Computed properties of YSc2N3 (P4/nmm)

The starting structure is that of ScN (Fm-3m), with 1/3 of the Sc replaced by Y in one ordered arrangement.

Method
The geometry is from r2SCAN (VASP, 520 eV cutoff) under symmetry constraints. Single-point runs followed with the hybrid HSE06 (VASP). Values from PBEsol (VASP) and the machine-learned potential MACE-MPA-0 follow a separate relaxation.

Computing times, on virtual CPUs of a shared Intel Xeon server
Method | k-points | One run
r2SCAN (VASP) | 8×8×2 | not given
r2SCAN (GPAW) | 8×8×2 | 11 min on 8 CPUs
PBEsol (VASP) | 8×8×2 | not given
MS-PBEl (VASP) | 8×8×2 | not given
HSE06 (VASP) | 5×5×1 | not given
MACE-MPA-0 | n/a | under 1 s on 1 CPU
One run is the wall time to compute the 12-atom cell from scratch, at fixed geometry with those k-points, plus any analysis of its bands, orbitals and charges, which differs between methods.

Structure
{"space_group": "P4/nmm (No. 129, origin choice 1)", "abc_angstrom": [3.302, 3.302, 13.895], "angles": [90, 90, 90], "sites": [["N", "2c", 0, 0.5, 0.0931], ["N", "2c", 0.5, 0, 0.262], ["N", "2c", 0, 0.5, 0.4198], ["Sc", "2c", 0, 0.5, 0.2613], ["Sc", "2c", 0.5, 0, 0.4202], ["Y", "2c", 0.5, 0, 0.0913]]}

Y has 6 N at 2.34 to 2.56 Å; Sc has 6 N at 2.20 to 2.34 Å.

Properties
Property | r2SCAN | HSE06 | PBEsol | MACE-MPA-0
Band gap (eV) | 0.40 | 0.99 | 0.00 | n/a
Formation energy (eV/atom) | −2.095 | n/a | −1.966 | −1.830
Volume per atom (Å³) | 12.63 | n/a | 12.31 | 12.73
Bulk modulus (GPa) | n/a | n/a | 190 | 182
Harmonic-mean hole mass (m_e) | 0.36 | n/a | n/a | n/a
Shear modulus (GPa) | n/a | n/a | 145 | 145

In r2SCAN the valence edge is mainly N p; the conduction edge is mainly Sc d.

Stability
At 0 K, PBEsol finds no imaginary vibration at the zone centre.